Relaxed structures: InTaS2Se2

The amount of As in InTaS2Se2 was varied, by putting it in place of one S atom in cells of 48, 24 and 12 atoms. In each cell the atoms and the lattice relaxed.

As substituting for S in InTaS2Se2 (P21/c), 6.25% As, relaxed in PBEsol:
48
Lattice="5.9508 6.314 6.1409 -6.0998 6.413 -6.0966 -6.4866 -6.262 6.6384" pbc="T T T"
S -5.253 5.579 -3.704
Ta -3.118 6.411 -3.023
In -6.215 3.299 -2.854
Se -2.332 4.116 -2.126
Se -3.956 7.325 -0.768
S -5.291 4.04 -0.523
In -0.013 0.07 0.02
Ta -3.153 3.213 0.115
In -6.385 0.12 0.255
In -6.343 6.379 0.263
Ta -3.071 9.501 0.272
S -1.037 2.384 0.854
S -0.999 8.7 0.861
Se -2.475 -0.893 1.095
S -7.327 2.477 1.069
Se -2.495 5.468 1.098
Se -8.779 -0.781 1.361
Se -4.026 2.319 2.371
S 0.822 5.507 2.399
Se -4.09 8.689 2.445
S -5.463 -0.774 2.693
Se -10.291 2.385 2.658
S -5.482 5.619 2.664
Ta 2.929 6.347 3.079
In -0.148 3.101 3.222
Ta -3.354 0.069 3.318
Ta -3.323 6.396 3.344
In -6.465 3.254 3.433
In -6.384 -3.098 3.496
S -1.193 0.775 4.018
S -1.197 7.248 3.968
Se 3.553 4.089 4.109
Se -2.642 4.136 4.247
Se -2.557 -2.221 4.261
S -7.463 0.946 4.314
Se 2.066 7.258 5.31
Se -4.115 1.004 5.579
Se -4.191 7.363 5.583
As 0.453 3.865 5.808
S -5.508 -2.29 5.865
S -5.643 4.114 5.868
Ta -3.366 -3.097 6.489
Ta -3.563 3.332 6.473
In -6.521 0.028 6.644
S -1.069 2.607 6.959
Se -2.667 -0.818 7.476
Se -4.139 2.352 8.714
S -1.394 0.881 10.395

As substituting for S in InTaS2Se2 (P21/c), 12.5% As, relaxed in PBEsol:
24
Lattice="6.0736 -0.0912 6.1898 -6.4273 6.5415 0.2619 -6.1425 -6.2507 0.1697" pbc="T T T"
Ta -9.155 -3.029 0.421
S -7.113 2.75 0.782
S -7.104 -3.909 1.015
Se -2.421 -0.886 1.093
Se -8.702 -0.698 1.287
Se -3.705 -4.047 2.244
S 0.909 -0.813 2.432
Se -4.056 2.383 2.403
S -5.435 -0.734 2.607
Ta 3.011 -0.021 3.144
In -0.051 -3.134 3.184
In -0.142 3.163 3.246
Ta -3.292 0.099 3.277
S -1.154 0.812 3.984
S -7.405 1.116 4.217
Se -2.576 4.241 4.245
Se -2.685 -2.155 4.334
Se 2.191 0.948 5.349
Se -4.087 1.066 5.549
S 0.833 -2.329 5.614
As 0.52 3.86 5.818
Ta 2.902 -3.148 6.173
In -0.207 0.068 6.4
In -0.388 6.411 6.395

As substituting for S in InTaS2Se2 (P21/c), 25% As, relaxed in PBEsol:
12
Lattice="6.2802 -0.2166 -0.1538 -0.2146 6.4159 0.0815 -0.1447 0.0929 6.4351" pbc="T T T"
Ta 3.171 3.005 0.08
S 5.484 2.311 0.409
Se 3.692 5.308 1.016
Se 2.227 2.23 2.219
S 0.694 5.637 2.47
Ta 3.069 -0.051 3.156
In -0.183 3.343 3.288
S 5.173 0.779 3.737
Se 3.43 4.135 4.245
Se 2.269 0.912 5.416
As 0.583 3.923 5.843
In 5.915 6.221 6.298
